Hf2TiGe2 (P4/mbm)

Hf2TiGe2 was built from Hf2TiSi2 (P4/mbm) by replacing Si by Ge.

Our DFT code relaxed the cell in r2SCAN, with our DFT code's soft PAW datasets, plane waves to 500 eV, Gaussian smearing of 0.1 eV. A copy was also relaxed with the hybrid HSE06 (our DFT code) and PBEsol (our DFT code).

Computing times, on virtual CPUs of a shared AMD EPYC server
Method | k-points | One run
r2SCAN (our DFT code) | 5×5×9 | 80 s on 1 CPU
r2SCAN (VASP) | 5×5×9 | not given
PBEsol (our DFT code) | 5×5×9 | 45 s on 1 CPU
r2SCAN (our DFT code, second run) | 5×5×9 | 35 s on 1 CPU
SCAN+rVV10 (VASP) | 5×5×9 | not given
HSE06 (our DFT code) | 5×5×9 | 57 s on 8 CPUs
HISS (our DFT code) | 5×5×9 | 58 s on 8 CPUs
One run is the wall time to compute the 10-atom cell from scratch, at fixed geometry with those k-points, plus any analysis of its bands, orbitals and charges, which differs between methods.

HSE06 tends to make a metal's bands too wide and its moments too large, so a GGA is often nearer to measurement. The density of states is a broadened average over interpolated bands, and can be 20% or more from the value at the Fermi level itself.

The crystal is tetragonal (P4/mbm). Its primitive cell in JSON:
{"lattice_angstrom": [[6.9109, 0.0, 0.0], [0.0, 6.9109, 0.0], [0.0, 0.0, 3.7475]], "species": ["Ge", "Ge", "Ge", "Ge", "Ti", "Ti", "Hf", "Hf", "Hf", "Hf"], "fractional": [[0.3676, 0.8676, 0.5], [0.6324, 0.1324, 0.5], [0.1324, 0.3676, 0.5], [0.8676, 0.6324, 0.5], [0.0, 0.0, 0.5], [0.5, 0.5, 0.5], [0.1711, 0.6711, 0.0], [0.8289, 0.3289, 0.0], [0.3289, 0.1711, 0.0], [0.6711, 0.8289, 0.0]]}

Property | r2SCAN | HSE06 | PBEsol
Formation energy (eV/atom) | −0.748 | −0.760 | −0.758
Volume per atom (Å³) | 17.90 | 17.90 | 17.53
Bulk modulus (GPa) | 145 | n/a | 145
Density of states within 0.4 eV of E_F (states/eV per atom) | 0.70 | 0.56 | 0.77
Shear modulus (GPa) | 97 | n/a | 94
Debye temperature from elasticity (K) | 388 | n/a | 382

It has no band gap in r2SCAN, and the states at the Fermi level are mainly Ti d and Hf d. It has none in HSE06 or HISS either.

At 0 K, PBEsol finds no imaginary vibration at the zone centre.